Relaxed structures: ScInAl4N6

Biaxial strain was applied to ScInAl4N6 in the (001) plane. Positive strain is tensile. Indices refer to the conventional cell of the ordered crystal (Cm). On the hexagonal axes of the simpler crystal in which Al and Sc aren't told apart, (001) is of the type {0001}. The atoms and the rest of the lattice relaxed, so that the only stress is the imposed one.

ScInAl4N6 (Cm), -3% biaxial strain in the (001) plane, relaxed in PBE (VASP):
{"group": "Cm", "cell": {"a": 5.491, "b": 9.551, "c": 5.268, "beta": 90.09}, "sites": [["Al", "4b", 0.1638, 0.1711, 0.4944], ["Al", "4b", 0.3374, 0.3282, 0.9932], ["In", "2a", 0.1757, 0.5, 0.4931], ["N", "2a", 0.1929, 0.5, 0.909], ["N", "2a", 0.2973, 0, 0.3916], ["N", "4b", 0.1532, 0.1811, 0.855], ["N", "4b", 0.3515, 0.3149, 0.3538], ["Sc", "2a", 0.3223, 0, 0.9893]]}

ScInAl4N6 (Cm), -1.5% biaxial strain in the (001) plane, relaxed in PBE (VASP):
{"group": "Cm", "cell": {"a": 5.576, "b": 9.699, "c": 5.212, "beta": 90.11}, "sites": [["Al", "4b", 0.1633, 0.1711, 0.4931], ["Al", "4b", 0.3378, 0.3284, 0.9918], ["In", "2a", 0.1753, 0.5, 0.4879], ["N", "2a", 0.194, 0.5, 0.9106], ["N", "2a", 0.2964, 0, 0.3929], ["N", "4b", 0.1533, 0.1812, 0.8584], ["N", "4b", 0.3511, 0.3148, 0.3569], ["Sc", "2a", 0.3234, 0, 0.9841]]}

ScInAl4N6 (Cm), +1.5% biaxial strain in the (001) plane, relaxed in PBE (VASP):
{"group": "Cm", "cell": {"a": 5.746, "b": 9.994, "c": 5.091, "beta": 90.13}, "sites": [["Al", "4b", 0.1624, 0.1713, 0.4901], ["Al", "4b", 0.3383, 0.3284, 0.9887], ["In", "2a", 0.1752, 0.5, 0.4772], ["N", "2a", 0.1953, 0.5, 0.9145], ["N", "2a", 0.2952, 0, 0.3968], ["N", "4b", 0.1535, 0.1814, 0.865], ["N", "4b", 0.3507, 0.3146, 0.363], ["Sc", "2a", 0.3244, 0, 0.9739]]}

ScInAl4N6 (Cm), +3% biaxial strain in the (001) plane, relaxed in PBE (VASP):
{"group": "Cm", "cell": {"a": 5.831, "b": 10.142, "c": 5.022, "beta": 90.13}, "sites": [["Al", "4b", 0.1621, 0.1714, 0.4882], ["Al", "4b", 0.3386, 0.3282, 0.9868], ["In", "2a", 0.1753, 0.5, 0.4714], ["N", "2a", 0.1956, 0.5, 0.9169], ["N", "2a", 0.2947, 0, 0.3996], ["N", "4b", 0.1537, 0.1813, 0.8685], ["N", "4b", 0.3506, 0.3145, 0.3663], ["Sc", "2a", 0.3244, 0, 0.9686]]}

ScInAl4N6 (Cm), +3% biaxial strain in the (001) plane, other dimensions held, relaxed in PBE (VASP):
{"group": "Cm", "cell": {"a": 5.831, "b": 10.142, "c": 5.153, "beta": 90.13}, "sites": [["Al", "4b", 0.1623, 0.1713, 0.4903], ["Al", "4b", 0.3384, 0.3283, 0.9889], ["In", "2a", 0.1754, 0.5, 0.4778], ["N", "2a", 0.195, 0.5, 0.914], ["N", "2a", 0.295, 0, 0.3957], ["N", "4b", 0.1538, 0.1812, 0.8648], ["N", "4b", 0.3506, 0.3146, 0.3627], ["Sc", "2a", 0.3244, 0, 0.975]]}
